Relaxed structures: YSc2InN4

In YSc2InN4, a fraction x of the In atoms was replaced by Ga. Every composition used one cell of 16 atoms with 2 of these sites, and the atoms and the lattice relaxed.

YSc2GaN4 (Pmm2), relaxed in PBEsol (Quantum ESPRESSO):
{"group": "Pmm2", "cell": {"a": 3.213, "b": 4.539, "c": 6.407}, "sites": [["Ga", "1b", 0, 0.5, 0.7323], ["N", "1a", 0, 0, 0.2634], ["N", "1a", 0, 0, 0.733], ["N", "1d", 0.5, 0.5, 0.0154], ["N", "1d", 0.5, 0.5, 0.5155], ["Sc", "1b", 0, 0.5, 0.2528], ["Sc", "1c", 0.5, 0, 0.4979], ["Y", "1c", 0.5, 0, 0.9897]]}
